Computed properties of GdScGa (I4/mmm)

This crystal was built from GdScSi (I4/mmm) by replacing Si by Ga.

Method
The geometry is from PBEsol (VASP, 500 eV cutoff) under symmetry constraints. Values from the machine-learned potential PET-OMat-S follow a separate relaxation.

Computing times, on virtual CPUs of a shared Intel Xeon server
Method | k-points | One run
PBEsol (VASP) | 10×10×10 | 13 min on 16 CPUs
PET-OMat-S | n/a | under 1 s on 1 CPU
One run is the wall time to compute the 6-atom cell from scratch, at fixed geometry with those k-points, plus any analysis of its bands, orbitals and charges, which differs between methods.

PBEsol: Without U the 4f levels lie too near the Fermi level. The density of states is a broadened average over interpolated bands, and can be 20% or more from the value at the Fermi level itself. Bulk GdScGa was computed with parallel spins. At its relaxed geometry under PBEsol, one antiparallel start ends about 30 meV per magnetic atom higher, and no other order was tried.

Structure
The crystal is tetragonal, I4/mmm (No. 139), with a = 4.282 Å, c = 15.391 Å. Its sites are Ga 4e (0, 0, 0.3738); Sc 4c (0, 1/2, 0); Gd 4e (0, 0, 0.1760).

Stability
At 0 K, PET-OMat-S finds no imaginary vibration in a supercell of 24 atoms.

Properties
Property | PBEsol | PET-OMat-S
Formation energy (eV/atom) | −0.475 | −0.453
Spin moment per atom (μB) | 2.45 | n/a
Volume per atom (Å³) | 23.52 | 24.62
Bulk modulus (GPa) | n/a | 53
Density of states at E_F (states/eV per atom) | 1.00 | n/a

It has no band gap in PBEsol, and the states at the Fermi level are mainly Sc d and Gd d.